Relaxed structures: KScTi2O6

In KScTi2O6, every Ti atom was replaced by Zr or Nb. Each began in the structure of KScTi2O6, and the atoms and the lattice relaxed within its symmetry.

KScNb2O6 (Amm2), held on the lattice of KScTi2O6, relaxed in PBEsol:
{"group": "Amm2", "cell": {"a": 7.625, "b": 5.41, "c": 5.673}, "sites": [["K", "2b", 0.5, 0, 0.0166], ["Nb", "4c", 0.2504, 0, 0.5123], ["O", "2a", 0, 0, 0.5236], ["O", "2b", 0.5, 0, 0.5101], ["O", "8f", 0.2281, 0.2425, 0.7742], ["Sc", "2a", 0, 0, 0.8861]]}
